Relaxed structures: Ti3HfCN3

In Ti3HfCN3, every Hf atom was replaced by Si, V or Nb. Each began in the structure of Ti3HfCN3, and the atoms and the lattice relaxed within its symmetry.

Ti3HfCN3 (P4mm), relaxed in r2SCAN:
{"group": "P4mm", "cell": {"a": 3.072, "c": 8.721}, "sites": [["C", "1a", 0, 0, 0.7425], ["Hf", "1a", 0, 0, 0.9981], ["N", "1a", 0, 0, 0.2555], ["N", "1b", 0.5, 0.5, 0.006], ["N", "1b", 0.5, 0.5, 0.4985], ["Ti", "1a", 0, 0, 0.4998], ["Ti", "1b", 0.5, 0.5, 0.2652], ["Ti", "1b", 0.5, 0.5, 0.7345]]}

Ti3SiCN3 (P4mm), unstable to distortion according to a learned potential, relaxed in PBEsol:
{"group": "P4mm", "cell": {"a": 2.961, "c": 8.33}, "sites": [["C", "1a", 0, 0, 0.7683], ["N", "1a", 0, 0, 0.2235], ["N", "1b", 0.5, 0.5, 0.0051], ["N", "1b", 0.5, 0.5, 0.5019], ["Si", "1a", 0, 0, 0.9979], ["Ti", "1a", 0, 0, 0.5009], ["Ti", "1b", 0.5, 0.5, 0.2601], ["Ti", "1b", 0.5, 0.5, 0.7425]]}

Ti3NbCN3 (P4mm), held on the lattice of Ti3HfCN3, relaxed in r2SCAN:
{"group": "P4mm", "cell": {"a": 3.072, "c": 8.722}, "sites": [["C", "1a", 0, 0, 0.746], ["N", "1a", 0, 0, 0.256], ["N", "1b", 0.5, 0.5, 0.0014], ["N", "1b", 0.5, 0.5, 0.498], ["Nb", "1a", 0, 0, 0.9942], ["Ti", "1a", 0, 0, 0.5029], ["Ti", "1b", 0.5, 0.5, 0.2574], ["Ti", "1b", 0.5, 0.5, 0.7441]]}

Ti3NbCN3 (P4mm), held on the lattice of Ti3HfCN3, relaxed in PBEsol:
{"group": "P4mm", "cell": {"a": 3.053, "c": 8.655}, "sites": [["C", "1a", 0, 0, 0.7461], ["N", "1a", 0, 0, 0.256], ["N", "1b", 0.5, 0.5, 0.0005], ["N", "1b", 0.5, 0.5, 0.4986], ["Nb", "1a", 0, 0, 0.9966], ["Ti", "1a", 0, 0, 0.5015], ["Ti", "1b", 0.5, 0.5, 0.2563], ["Ti", "1b", 0.5, 0.5, 0.7444]]}
